Relaxed structures: RbPd2F5

One point defect at a time was put into RbPd2F5: F vacancy (site 2 of 2); Rb vacancy; Pd vacancy (4-fold site). The perfect cell has 32 atoms. Its lattice was held, and the atoms relaxed.

RbPd2F5 (Imma), relaxed in r2SCAN:
{"group": "Imma", "cell": {"a": 6.038, "b": 7.849, "c": 11.247}, "sites": [["F", "4e", 0, 0.25, 0.9388], ["F", "16j", 0.2447, 0.0704, 0.3765], ["Pd", "4a", 0, 0, 0], ["Pd", "4c", 0.25, 0.25, 0.25], ["Rb", "4e", 0, 0.25, 0.5771]]}

RbPd2F5 (Imma), relaxed in PBEsol:
{"group": "Imma", "cell": {"a": 5.913, "b": 7.897, "c": 11.278}, "sites": [["F", "4e", 0, 0.25, 0.9384], ["F", "16j", 0.2484, 0.0712, 0.377], ["Pd", "4a", 0, 0, 0], ["Pd", "4c", 0.25, 0.25, 0.25], ["Rb", "4e", 0, 0.25, 0.5762]]}

A neutral F vacancy (site 2 of 2) in RbPd2F5 (Imma), 32-atom cell, relaxed in r2SCAN:
31
Lattice="-3.0191 3.9243 -5.6234 3.0191 -3.9243 -5.6234 -6.0382 -7.8486 0" pbc="T T T"
F -6.052 -6.24 -10.044
F -1.475 -3.445 -9.728
F -1.617 -0.702 -9.599
Pd -4.517 -9.683 -8.462
Pd -4.378 -2.233 -8.245
Pd -1.565 -2.03 -8.213
F -4.316 -8.073 -7.266
F -3.42 -5.313 -7.161
Rb -6.224 -5.855 -7.067
F -1.491 -3.399 -6.757
F 1.518 -2.962 -6.792
F -4.383 -0.778 -6.73
F -1.555 -0.598 -6.724
Rb 0.085 -5.896 -6.304
Pd -2.896 -7.792 -5.788
Pd -3.211 -3.896 -5.833
Pd -3.026 -11.654 -5.684
Pd -3.023 -0.051 -5.417
F -4.745 -4.569 -4.701
F -7.592 -4.653 -4.524
F -3.049 -2.452 -4.536
F -4.304 -7.283 -4.399
F -1.531 -7.499 -4.274
Rb -6.083 -2.053 -4.298
F -1.592 -4.807 -4.16
Rb -0.15 -2.18 -4.214
F -1.622 0.481 -4.041
Pd -4.354 -5.754 -3.064
F -4.528 -4.263 -1.654
F -3.959 -6.949 -1.578
F -0.037 -1.407 -1.304

A neutral Rb vacancy in RbPd2F5 (Imma), 32-atom cell, relaxed in r2SCAN:
{"group": "C2", "cell": {"a": 9.903, "b": 11.247, "c": 9.903, "beta": 104.86}, "sites": [["F", "2a", 0, 0.6773, 0], ["F", "2b", 0, 0.1828, 0.5], ["F", "4c", 0.0276, 0.493, 0.2157], ["F", "4c", 0.0301, 0.993, 0.7065], ["F", "4c", 0.0332, 0.2468, 0.2287], ["F", "4c", 0.0396, 0.744, 0.7132], ["F", "4c", 0.2062, 0.4867, 0.0285], ["F", "4c", 0.2154, 0.996, 0.5257], ["F", "4c", 0.218, 0.7453, 0.5305], ["F", "4c", 0.2207, 0.2424, 0.0436], ["F", "4c", 0.2455, 0.5573, 0.7429], ["Pd", "4c", 0.1234, 0.1206, 0.3757], ["Pd", "4c", 0.1234, 0.3667, 0.1294], ["Pd", "4c", 0.1262, 0.6169, 0.8746], ["Pd", "4c", 0.1263, 0.8712, 0.6207], ["Rb", "2b", 0, 0.5536, 0.5], ["Rb", "4c", 0.2323, 0.789, 0.2263]]}

A neutral Rb vacancy in RbPd2F5 (Imma), 32-atom cell, relaxed in PBEsol:
{"group": "C2", "cell": {"a": 9.865, "b": 11.278, "c": 9.865, "beta": 106.35}, "sites": [["F", "2a", 0, 0.6767, 0], ["F", "2b", 0, 0.1814, 0.5], ["F", "4c", 0.0275, 0.4917, 0.2147], ["F", "4c", 0.0304, 0.9928, 0.707], ["F", "4c", 0.0332, 0.2467, 0.2263], ["F", "4c", 0.0412, 0.7434, 0.7155], ["F", "4c", 0.2069, 0.4871, 0.0295], ["F", "4c", 0.2141, 0.9948, 0.5258], ["F", "4c", 0.2187, 0.7443, 0.5338], ["F", "4c", 0.22, 0.2432, 0.0427], ["F", "4c", 0.2467, 0.557, 0.744], ["Pd", "4c", 0.1225, 0.12, 0.375], ["Pd", "4c", 0.1234, 0.3667, 0.1287], ["Pd", "4c", 0.1263, 0.8707, 0.6217], ["Pd", "4c", 0.1269, 0.6164, 0.8755], ["Rb", "2b", 0, 0.5559, 0.5], ["Rb", "4c", 0.2303, 0.7938, 0.223]]}

A neutral Pd vacancy (4-fold site) in RbPd2F5 (Imma), 32-atom cell, relaxed in r2SCAN:
{"group": "P-1", "cell": {"a": 7.492, "b": 7.492, "c": 9.903, "alpha": 99.75, "beta": 99.75, "gamma": 97.27}, "sites": [["F", "2i", 0.0009, 0.2982, 0.6074], ["F", "2i", 0.0022, 0.1744, 0.1767], ["F", "2i", 0.028, 0.2019, 0.898], ["F", "2i", 0.2111, 0.017, 0.6652], ["F", "2i", 0.2208, 0.422, 0.4313], ["F", "2i", 0.246, 0.5642, 0.8335], ["F", "2i", 0.2601, 0.0264, 0.0623], ["F", "2i", 0.4373, 0.2831, 0.8835], ["F", "2i", 0.448, 0.7521, 0.6822], ["F", "2i", 0.4898, 0.7002, 0.3977], ["Pd", "1a", 0, 0, 0], ["Pd", "1g", 0, 0.5, 0.5], ["Pd", "1h", 0.5, 0.5, 0.5], ["Pd", "2i", 0.2291, 0.2928, 0.7455], ["Pd", "2i", 0.2313, 0.7947, 0.7547], ["Rb", "2i", 0.2736, 0.9865, 0.3557], ["Rb", "2i", 0.3127, 0.4259, 0.1275]]}

A neutral Pd vacancy (4-fold site) in RbPd2F5 (Imma), 32-atom cell, relaxed in PBEsol:
{"group": "P-1", "cell": {"a": 7.492, "b": 7.492, "c": 9.865, "alpha": 100.68, "beta": 100.68, "gamma": 97.65}, "sites": [["F", "2i", 0.0001, 0.8173, 0.8228], ["F", "2i", 0.0035, 0.2938, 0.6021], ["F", "2i", 0.035, 0.1971, 0.8934], ["F", "2i", 0.2053, 0.011, 0.6625], ["F", "2i", 0.2212, 0.4318, 0.4281], ["F", "2i", 0.2517, 0.5613, 0.8293], ["F", "2i", 0.261, 0.0272, 0.0707], ["F", "2i", 0.4385, 0.7445, 0.6696], ["F", "2i", 0.4396, 0.2808, 0.8837], ["F", "2i", 0.4977, 0.3039, 0.6045], ["Pd", "1a", 0, 0, 0], ["Pd", "1g", 0, 0.5, 0.5], ["Pd", "1h", 0.5, 0.5, 0.5], ["Pd", "2i", 0.2268, 0.7878, 0.7486], ["Pd", "2i", 0.2288, 0.2881, 0.7435], ["Rb", "2i", 0.2747, 0.9802, 0.351], ["Rb", "2i", 0.3198, 0.4186, 0.1257]]}
